Relaxed structures: Pd5CdP

One point defect at a time was put into Pd5CdP: Cd vacancy; Pd-on-Cd antisite; N interstitial. The perfect cell has 28 atoms. Its lattice was held, and the atoms relaxed.

Pd5CdP (P4/mmm), relaxed in r2SCAN:
{"group": "P4/mmm", "cell": {"a": 3.939, "c": 6.985}, "sites": [["Cd", "1c", 0.5, 0.5, 0], ["P", "1b", 0, 0, 0.5], ["Pd", "1a", 0, 0, 0], ["Pd", "4i", 0, 0.5, 0.3005]]}

Pd5CdP (P4/mmm), relaxed in PBEsol:
{"group": "P4/mmm", "cell": {"a": 3.914, "c": 6.908}, "sites": [["Cd", "1c", 0.5, 0.5, 0], ["P", "1b", 0, 0, 0.5], ["Pd", "1a", 0, 0, 0], ["Pd", "4i", 0, 0.5, 0.2999]]}

A neutral Cd vacancy in Pd5CdP (P4/mmm), 28-atom cell, relaxed in r2SCAN:
{"group": "I4/mmm", "cell": {"a": 7.877, "c": 13.97}, "sites": [["Cd", "2a", 0, 0, 0], ["Cd", "4c", 0, 0.5, 0], ["P", "8f", 0.25, 0.25, 0.25], ["Pd", "8h", 0.2415, 0.2415, 0.5], ["Pd", "16n", 0, 0.248, 0.3493], ["Pd", "16n", 0, 0.2513, 0.1489]]}

A neutral Cd vacancy in Pd5CdP (P4/mmm), 28-atom cell, relaxed in PBEsol:
{"group": "I4/mmm", "cell": {"a": 7.828, "c": 13.816}, "sites": [["Cd", "2a", 0, 0, 0], ["Cd", "4c", 0, 0.5, 0], ["P", "8f", 0.25, 0.25, 0.25], ["Pd", "8h", 0.2412, 0.2412, 0.5], ["Pd", "16n", 0, 0.2475, 0.3498], ["Pd", "16n", 0, 0.2513, 0.1486]]}

A neutral Pd-on-Cd antisite in Pd5CdP (P4/mmm), 28-atom cell, relaxed in r2SCAN:
{"group": "I4/mmm", "cell": {"a": 7.877, "c": 13.97}, "sites": [["Cd", "2a", 0, 0, 0], ["Cd", "4c", 0, 0.5, 0], ["P", "8f", 0.25, 0.25, 0.25], ["Pd", "2b", 0, 0, 0.5], ["Pd", "8h", 0.2485, 0.2485, 0.5], ["Pd", "16n", 0, 0.2455, 0.3507], ["Pd", "16n", 0, 0.2517, 0.1505]]}

A neutral Pd-on-Cd antisite in Pd5CdP (P4/mmm), 28-atom cell, relaxed in PBEsol:
{"group": "I4/mmm", "cell": {"a": 7.828, "c": 13.816}, "sites": [["Cd", "2a", 0, 0, 0], ["Cd", "4c", 0, 0.5, 0], ["P", "8f", 0.25, 0.25, 0.25], ["Pd", "2b", 0, 0, 0.5], ["Pd", "8h", 0.2482, 0.2482, 0.5], ["Pd", "16n", 0, 0.2452, 0.3513], ["Pd", "16n", 0, 0.2518, 0.1503]]}

A neutral N interstitial in Pd5CdP (P4/mmm), 28-atom cell, relaxed in r2SCAN:
{"group": "Fmm2", "cell": {"a": 11.14, "b": 13.97, "c": 11.14}, "sites": [["Cd", "8b", 0.25, 0.25, 0.251], ["Cd", "8c", 0, 0.2489, 0.0017], ["N", "4a", 0, 0, 0.1583], ["P", "4a", 0, 0, 0.3041], ["P", "4a", 0, 0, 0.7514], ["P", "8d", 0.2496, 0, 0.0017], ["Pd", "8b", 0.25, 0.25, 0.0026], ["Pd", "8c", 0, 0.25, 0.7514], ["Pd", "16e", 0.1239, 0.1, 0.6273], ["Pd", "16e", 0.125, 0.0998, 0.8752], ["Pd", "16e", 0.13, 0.1055, 0.3792], ["Pd", "16e", 0.1309, 0.1046, 0.1231]]}

A neutral N interstitial in Pd5CdP (P4/mmm), 28-atom cell, relaxed in PBEsol:
{"group": "Fmm2", "cell": {"a": 11.071, "b": 13.816, "c": 11.071}, "sites": [["Cd", "8b", 0.25, 0.25, 0.2513], ["Cd", "8c", 0, 0.249, 0.0018], ["N", "4a", 0, 0, 0.1559], ["P", "4a", 0, 0, 0.3036], ["P", "4a", 0, 0, 0.7516], ["P", "8d", 0.2499, 0, 0.5013], ["Pd", "8b", 0.25, 0.25, 0.0031], ["Pd", "8c", 0, 0.2499, 0.7513], ["Pd", "16e", 0.1241, 0.1002, 0.6273], ["Pd", "16e", 0.1248, 0.1001, 0.8754], ["Pd", "16e", 0.1301, 0.1059, 0.3791], ["Pd", "16e", 0.1304, 0.1043, 0.1236]]}
